Computed properties of Bi7SbS12 (Pm)

Bi7SbS12 was built from Sb2S3 (Pnma) by replacing 87.5% of the Sb by Bi in an ordered pattern.

The geometry is from HSE06+D3 (VASP, 450 eV cutoff) under symmetry constraints. Values from r2SCAN+D3(BJ) (VASP) follow a separate relaxation.

Computing times, on virtual CPUs of a shared Intel Xeon server
Method | k-points | One run
HSE06+D3 (VASP) | 1×3×1 | 6.5 min on 6 CPUs
r2SCAN+D3(BJ) (VASP) | 2×6×2 | 4.3 min on 8 CPUs
MS1 (VASP) | 2×6×2 | 6.9 min on 4 CPUs
TPSS (VASP) | 2×6×2 | 12 min on 1 CPU
M06-2X (VASP) | 1×3×1 | 7 min on 4 CPUs
One run is the wall time to compute the 20-atom cell from scratch, at fixed geometry with those k-points, plus any analysis of its bands, orbitals and charges, which differs between methods. Semilocal runs correct the energies, forces and stresses of HSE06+D3 (VASP) for a coarse k-mesh, and a single run's time leaves them out.

Spin-orbit coupling is left out of the properties listed below, though the crystal holds Bi and Sb. The formation energy's elemental references include the S8 molecule. HSE06+D3 (VASP): In tests on layered crystals, this functional mostly had a layer's own lattice within 1%, but put the layers 2 to 3% too far apart. The HSE06+D3 k-mesh is coarse, which can put its gap about 0.1 eV off.

The crystal is monoclinic (Pm). Its primitive cell in POSCAR format:
Bi7SbS12
1.0
11.4174 0 0.0411
0 3.9499 0
0.0406 0 11.0941
S Bi Sb
12 7 1
Direct
0.0472 0.25 0.6265
0.9507 0.75 0.3752
0.4507 0.75 0.1269
0.5464 0.25 0.869
0.2113 0.25 0.305
0.7951 0.75 0.6875
0.2851 0.75 0.8099
0.7125 0.25 0.1879
0.3746 0.25 0.5556
0.6238 0.75 0.4436
0.1191 0.75 0.0582
0.8778 0.25 0.9413
0.0141 0.25 0.1786
0.9865 0.75 0.8289
0.4781 0.75 0.6738
0.5215 0.25 0.3284
0.3413 0.25 0.97
0.6564 0.75 0.0301
0.1585 0.75 0.4639
0.8493 0.25 0.5396

Method | Band gap (eV) | Formation energy (eV/atom) | Volume per atom (Å³)
HSE06+D3 | 2.04 | n/a | 25.02
r2SCAN+D3(BJ) | 1.55 | −0.486 | 24.94

In HSE06+D3 the gap is indirect. M06-2X typically makes a semiconductor's gap 2.3 eV too wide. The hybrid M06-2X in the program VASP disagrees on the band gap, giving 4.27 eV. The machine-learned potential PET-OMAD-S+D3(BJ) disagrees on the volume per atom, giving 22.81 Å³.

A sample of this composition has been made, with a cell that fits Pnma (Kun et al., 2019).

At 0 K, the machine-learned potential PET-OMAD-S+D3(BJ) finds no imaginary vibration in a supercell of 80 atoms.